Relaxed structures: Ba2SrTi3O9

One point defect at a time was put into Ba2SrTi3O9: Ti vacancy (site 2 of 3); Ba vacancy (site 2 of 2). The perfect cell has 30 atoms. Its lattice was held, and the atoms relaxed.

Ba2SrTi3O9 (P4mm), relaxed in PBE (VASP):
{"group": "P4mm", "cell": {"a": 3.973, "c": 12.339}, "sites": [["Ba", "1b", 0.5, 0.5, 0.1983], ["Ba", "1b", 0.5, 0.5, 0.8598], ["O", "1a", 0, 0, 0.1835], ["O", "1a", 0, 0, 0.5195], ["O", "1a", 0, 0, 0.8448], ["O", "2c", 0, 0.5, 0.0202], ["O", "2c", 0, 0.5, 0.3598], ["O", "2c", 0, 0.5, 0.6798], ["Sr", "1b", 0.5, 0.5, 0.5321], ["Ti", "1a", 0, 0, 0.0346], ["Ti", "1a", 0, 0, 0.3727], ["Ti", "1a", 0, 0, 0.6949]]}

A neutral Ba vacancy (site 2 of 2) in Ba2SrTi3O9 (P4mm), 30-atom cell, spin-polarized, relaxed in PBE (VASP):
{"group": "I4mm", "cell": {"a": 5.618, "c": 24.678}, "sites": [["Ba", "2a", 0, 0, 0.0982], ["Ba", "2a", 0, 0, 0.5948], ["Ba", "2a", 0, 0, 0.9297], ["O", "4b", 0, 0.5, 0.0899], ["O", "4b", 0, 0.5, 0.2593], ["O", "4b", 0, 0.5, 0.4249], ["O", "8c", 0.246, 0.246, 0.8403], ["O", "8c", 0.2461, 0.2461, 0.0106], ["O", "8c", 0.2494, 0.2494, 0.6794], ["Sr", "2a", 0, 0, 0.2703], ["Sr", "2a", 0, 0, 0.7653], ["Ti", "4b", 0, 0.5, 0.0132], ["Ti", "4b", 0, 0.5, 0.186], ["Ti", "4b", 0, 0.5, 0.352]]}
